Relaxed structures: CoPdAs

Films of CoPdAs were cut with (001) or (100) faces. Each has the bulk's composition, and bare surfaces. Indices refer to the conventional cell of the ordered crystal (Pnma). The in-plane lattice was held at the bulk's, and all atoms relaxed.

The (001) surface of CoPdAs (Pnma), 10.4 Å film, relaxed in PBE (GPAW):
18
Lattice="6.5148 0 0 0 3.685 0 0 0 22.1439" pbc="T T F"
Pd 0.02 2.764 6.647
As 4.639 0.921 6.693
Co 2.386 0.921 7.226
Co 4.134 2.764 8.063
As 1.787 2.764 8.425
Pd 6.227 0.921 8.79
Pd 3.074 0.921 9.957
As 5.057 2.764 10.222
Co 0.895 2.764 10.56
Co 5.62 0.921 11.583
As 1.458 0.921 11.922
Pd 3.44 2.764 12.187
Pd 0.288 2.764 13.354
As 4.728 0.921 13.719
Co 2.381 0.921 14.081
Co 4.129 2.764 14.918
Pd 6.495 0.921 15.497
As 1.876 2.764 15.451

The (100) surface of CoPdAs (Pnma), 13.0 Å film, relaxed in PBE (GPAW):
24
Lattice="3.685 0 0 0 6.9246 0 0 0 25.6499" pbc="T T F"
As 2.764 6.149 6.552
Co 0.921 0.366 7.211
Pd 0.921 4.612 7.835
Pd 2.764 2.241 8.168
Co 2.764 6.448 8.905
As 0.921 0.898 9.427
As 2.764 4.292 9.722
Co 0.921 3.017 10.309
Pd 0.921 5.815 11.01
Pd 2.764 1.14 11.42
Co 2.764 3.956 12.084
As 0.921 2.612 12.646
As 2.764 6.075 13.003
Co 0.921 0.494 13.566
Pd 0.921 4.602 14.23
Pd 2.764 2.353 14.64
Co 2.764 6.48 15.341
As 0.921 0.83 15.928
As 2.764 4.361 16.222
Co 0.921 2.986 16.745
Pd 0.921 5.703 17.482
Pd 2.764 1.149 17.814
Co 2.764 3.828 18.439
As 0.921 2.687 19.098
